Crystal record: TiAuZn2 (Fm-3m)

The starting structure is a calculated one from the Alexandria database (agm002191516).

Structure relaxed by r2SCAN in our DFT code. Relaxed separately: the hybrid HSE06 (our DFT code).

Computing times, on virtual CPUs of a shared AMD EPYC server
Method | k-points | One run
r2SCAN (our DFT code) | 10×10×10 | 25 s on 1 CPU
SCAN+rVV10 (VASP) | 10×10×10 | not given
rSCAN (GPAW) | 10×10×10 | not given
HSE06 (our DFT code) | 8×8×8 | 42 s on 4 CPUs
HSEsol+SOC (our DFT code) | 8×8×8 | 2.2 min on 8 CPUs
RPA@r2SCAN (VASP) | n/a | not given
One run is the wall time to compute the 4-atom cell from scratch, at fixed geometry with those k-points, plus any analysis of its bands, orbitals and charges, which differs between methods. The RPA's time for a cell covers about twenty starts of its program, on the primitive cell and several k-meshes, which count as one run.

The plasma energy is the unscreened one, from the bands' slopes on the Fermi surface, which was sampled on a fine grid of its own, and not on the k-mesh. It is not the plasmon's energy, which is shifted by transitions between bands. Among metals that have been measured, Drude fits to optical data mostly come within 10% of such values for simple and noble metals. They are up to about 40% lower for transition metals and their compounds, and lower still for strongly correlated ones. Spin-orbit coupling can matter with Au: in tests on metals with 5d elements, it lowered the plasma energy by 5% typically and 17% at most. The resistivity is only the part that phonons cause in a perfect, ordered crystal, by the Boltzmann equation with harmonic phonons and no thermal expansion. ABINIT's is scaled to our DFT code's PBEsol plasma energy. In tests, half of 74 compounds measured 1.1 to 2 times r2SCAN's value, or 1.2 to 2.1 times PBEsol's, in part from their defects. A quarter measured more, carbides often several times as much, and a few about a third less than was computed. Spin-orbit coupling is left out, and can matter with Au: in tests with Ta, W, Re, Ir and Pt, leaving it out put the resistivity 4 to 36% low. With a mean free path under about 3 nm a real metal's resistivity begins to saturate. That is left out, and may be why PBEsol puts titanium's and vanadium's about 25% high. Vanadium's is 60% high in r2SCAN, which makes its coupling too strong. HSE06 tends to make a metal's bands too wide and its moments too large, so a GGA is often nearer to measurement.

The crystal is cubic (Fm-3m). Its primitive cell in fractional coordinates:
a, b, c = 4.402, 4.402, 4.402 Å; α, β, γ = 60°, 60°, 60°
Ti 0 0 0
Zn 0.25 0.25 0.25
Zn 0.75 0.75 0.75
Au 0.5 0.5 0.5

Formation energy (eV/atom): r2SCAN gives −0.230, HSE06 gives −0.180
Volume per atom (Å³): r2SCAN gives 15.08, HSE06 gives 15.29
Resistivity from phonons at 300 K (mean over directions), in μΩ cm: r2SCAN gives 58.7
Drude plasma energy (mean over directions), in eV: r2SCAN gives 3.80

It has no band gap in r2SCAN, and the states at the Fermi level are mainly Ti d. It has none in HSE06 or HSEsol+SOC either.

At 0 K, r2SCAN finds no imaginary vibration in a supercell of 256 atoms, though the machine-learned potential MACE-MPA-0 finds a vibration that is very soft or unstable. The RPA's numerical error is about 5 meV per atom in a crystal with a clear gap and 15 in one without, or at times three times that, so it doesn't resolve smaller differences. In RPA@r2SCAN (VASP), at the r2SCAN geometry, this crystal's formation energy from the elements is −0.229 eV/atom.